Relaxed structures: Ta6C2N

In Ta6C2N, one C atom in 6 (site 1 of 2) was replaced by B, O or Se. All runs used one cell of 27 atoms, in which the atoms and the lattice relaxed.

Ta6C2N (P312), relaxed in r2SCAN:
{"group": "P312", "cell": {"a": 5.361, "c": 4.918}, "sites": [["C", "1a", 0, 0, 0], ["C", "1f", "2/3", "1/3", 0.5], ["N", "1d", "1/3", "2/3", 0.5], ["Ta", "6l", 0.0009, 0.3371, 0.7526]]}

B substituting for C (site 1 of 2) in Ta6C2N (P312), 1 in 6, relaxed in r2SCAN:
{"group": "R32", "cell": {"a": 9.323, "c": 14.739}, "sites": [["B", "3b", 0, 0, 0.5], ["C", "6c", 0, 0, 0.1661], ["C", "9d", 0, 0.3329, 0], ["N", "9e", 0, 0.6652, 0.5], ["Ta", "18f", 0.1078, 0.8835, 0.4147], ["Ta", "18f", 0.1082, 0.8869, 0.082], ["Ta", "18f", 0.1102, 0.8887, 0.75]]}

B substituting for C (site 1 of 2) in Ta6C2N (P312), 1 in 6, relaxed in PBEsol:
{"group": "R32", "cell": {"a": 9.269, "c": 14.698}, "sites": [["B", "3b", 0, 0, 0.5], ["C", "6c", 0, 0, 0.1661], ["C", "9d", 0, 0.3327, 0], ["N", "9e", 0, 0.6654, 0.5], ["Ta", "18f", 0.1085, 0.8837, 0.4149], ["Ta", "18f", 0.1085, 0.8869, 0.0823], ["Ta", "18f", 0.1105, 0.8887, 0.7502]]}

O substituting for C (site 1 of 2) in Ta6C2N (P312), 1 in 6, relaxed in r2SCAN:
{"group": "R32", "cell": {"a": 9.251, "c": 14.822}, "sites": [["C", "6c", 0, 0, 0.1669], ["C", "9d", 0, 0.3325, 0], ["N", "9e", 0, 0.6687, 0.5], ["O", "3b", 0, 0, 0.5], ["Ta", "18f", 0.1073, 0.8851, 0.7489], ["Ta", "18f", 0.1085, 0.5523, 0.0819], ["Ta", "18f", 0.1099, 0.8877, 0.0831]]}

O substituting for C (site 1 of 2) in Ta6C2N (P312), 1 in 6, relaxed in PBEsol:
{"group": "R32", "cell": {"a": 9.203, "c": 14.766}, "sites": [["C", "6c", 0, 0, 0.1669], ["C", "9d", 0, 0.3326, 0], ["N", "9e", 0, 0.6684, 0.5], ["O", "3b", 0, 0, 0.5], ["Ta", "18f", 0.1076, 0.8854, 0.7491], ["Ta", "18f", 0.1087, 0.5528, 0.0822], ["Ta", "18f", 0.11, 0.8877, 0.0833]]}

Se substituting for C (site 1 of 2) in Ta6C2N (P312), 1 in 6, relaxed in r2SCAN:
{"group": "R32", "cell": {"a": 9.426, "c": 14.935}, "sites": [["C", "6c", 0, 0, 0.1657], ["C", "9d", 0, 0.3296, 0], ["N", "9e", 0, 0.6626, 0.5], ["Se", "3b", 0, 0, 0.5], ["Ta", "18f", 0.0901, 0.5535, 0.0758], ["Ta", "18f", 0.1084, 0.8891, 0.0814], ["Ta", "18f", 0.1097, 0.2225, 0.752]]}

Se substituting for C (site 1 of 2) in Ta6C2N (P312), 1 in 6, relaxed in PBEsol:
{"group": "R32", "cell": {"a": 9.375, "c": 14.874}, "sites": [["C", "6c", 0, 0, 0.1659], ["C", "9d", 0, 0.3292, 0], ["N", "9e", 0, 0.6624, 0.5], ["Se", "3b", 0, 0, 0.5], ["Ta", "18f", 0.0898, 0.5525, 0.0764], ["Ta", "18f", 0.1084, 0.8886, 0.082], ["Ta", "18f", 0.1098, 0.2225, 0.7518]]}
